Relaxed structures: Sn2CGe

In Sn2CGe, every Sn atom was replaced by Si or Pb. Each began in the structure of Sn2CGe, and the atoms and the lattice relaxed within its symmetry.

Pb2CGe (R3m), held on the lattice of Sn2CGe, relaxed in PBE (VASP):
{"group": "R3m", "cell": {"a": 3.967, "c": 20.111}, "sites": [["C", "3a", 0, 0, 0.6262], ["Ge", "3a", 0, 0, 0.1205], ["Pb", "3a", 0, 0, 0.5146], ["Pb", "3a", 0, 0, 0.9887]]}
